Cd2Hg2Zn4SeS7 (Pm)

This crystal was derived from CdHgZn2S4 (R3m; itself made from HgZnS2 by substitution) by replacing 12.5% of the S by Se in an ordered pattern.

Method
VASP relaxed the cell in PBEsol, with PBE PAW potentials (S, Zn, Se, Cd, Hg), a 450 eV cutoff, Gaussian smearing of 0.02 eV. That geometry also served for the hybrid HSE06 (VASP). A copy was also relaxed with the machine-learned potential PET-OMAD-S.

Computing times, on virtual CPUs of a shared Intel Xeon server
Method | k-points | One run
PBEsol (VASP) | 7×4×2 | 3.8 min on 6 CPUs
r2SCAN (VASP) | 7×4×2 | 6.7 min on 12 CPUs
ωB97X (VASP) | 4×2×1 | 5.4 min on 12 CPUs
HSE06 (VASP) | 4×2×1 | 4.4 min on 12 CPUs
PET-OMAD-S | n/a | under 1 s on 1 CPU
One run is the wall time to compute the 16-atom cell from scratch, at fixed geometry with those k-points, plus any analysis of its bands, orbitals and charges, which differs between methods.

Spin-orbit coupling is left out of the properties listed below, though the crystal holds Hg. The formation energy's elemental references include the S8 molecule.

Structure
The crystal is monoclinic (Pm). Its primitive cell in fractional coordinates:
a, b, c = 3.978, 6.89, 13.32 Å; α, β, γ = 99.95°, 90°, 90°
Se 0 0.936 0.8056
S 0.5 0.4344 0.805
S 0 0.6887 0.0744
S 0.5 0.1945 0.0755
S 0.5 0.9344 0.303
S 0 0.4339 0.3016
S 0 0.1933 0.5733
S 0.5 0.6887 0.5721
Zn 0 0.7504 0.251
Zn 0.5 0.2505 0.2514
Zn 0 0.2599 0.749
Zn 0.5 0.7389 0.7478
Cd 0 0.0007 0.0043
Cd 0.5 0.4997 0.9975
Hg 0.5 0.9983 0.4959
Hg 0 0.4978 0.4925

Properties
Band gap (eV): PBEsol gives 0.64, HSE06 gives 1.80
Formation energy (eV/atom): PBEsol gives −0.562, PET-OMAD-S gives −0.577
Volume per atom (Å³): PBEsol gives 22.48, PET-OMAD-S gives 22.39
Bulk modulus (GPa): PET-OMAD-S gives 64

In PBEsol the gap is direct in this ordered cell; the valence edge is mainly S p; the conduction edge is mainly S s and Zn s. ωB97X typically makes a semiconductor's gap 4.2 eV too wide. The hybrid ωB97X in the program VASP disagrees on the band gap, giving 6.27 eV.

Stability
At 0 K, PET-OMAD-S finds no imaginary vibration in a supercell of 64 atoms.